Relaxed structures: La3Ag2Al4

Films of La3Ag2Al4 were cut with (001) or (110) faces. Each has the bulk's composition, and bare surfaces. Indices refer to the conventional cell of the ordered crystal (C2/m). The in-plane lattice was held at the bulk's, and all atoms relaxed.

La3Ag2Al4 (C2/m), relaxed in PBEsol (GPAW):
{"group": "C2/m", "cell": {"a": 11.152, "b": 4.681, "c": 8.829, "beta": 113.31}, "sites": [["Ag", "4i", 0.0912, 0.5, 0.2627], ["Al", "4i", 0.0184, 0, 0.359], ["Al", "4i", 0.2389, 0.5, 0.0751], ["La", "2a", 0, 0, 0], ["La", "4i", 0.1785, 0.5, 0.6521]]}

The (110) surface of La3Ag2Al4 (C2/m), 8.5 Å film, relaxed in r2SCAN (VASP):
18
Lattice="6.1342 -0.044 0 -2.9171 8.3522 0 0 0 20.7377" pbc="T T F"
La 1.64 3.158 7.101
Ag 2.92 6.121 7.182
Al -1.341 8.114 7.354
La 4.613 0.816 7.892
Al 4.674 4.121 7.871
Al 0.35 6.194 8.148
Al 1.462 1.123 9.645
Ag 3.409 2.941 10.129
La 3.51 6.394 10.108
La 0.309 4.078 10.629
Ag 0.41 7.531 10.609
Al 5.274 0.997 11.093
Al 3.469 4.278 12.589
La 2.123 1.303 12.845
Al -0.855 6.351 12.867
Al 5.16 2.358 13.384
Ag 0.899 4.351 13.556
La 2.179 7.314 13.637

The (110) surface of La3Ag2Al4 (C2/m), 8.5 Å film, relaxed in PBEsol (GPAW):
18
Lattice="6.0474 -0.0037 0 -2.8218 8.2219 0 0 0 20.7377" pbc="T T F"
La 1.661 3.12 7.143
Ag 2.945 6.056 7.18
Al -1.272 7.999 7.332
La 4.55 0.838 7.911
Al -1.4 4.088 7.901
Al 0.426 6.108 8.175
Al 1.461 1.103 9.651
Ag 3.385 2.924 10.13
La 3.492 6.315 10.111
La 0.341 4.042 10.626
Ag 0.447 7.433 10.607
Al 5.194 1.032 11.087
Al 3.407 4.249 12.563
La 2.104 1.297 12.827
Al -0.814 6.273 12.836
Al 5.104 2.358 13.406
Ag 0.888 4.302 13.558
La 2.172 7.238 13.595
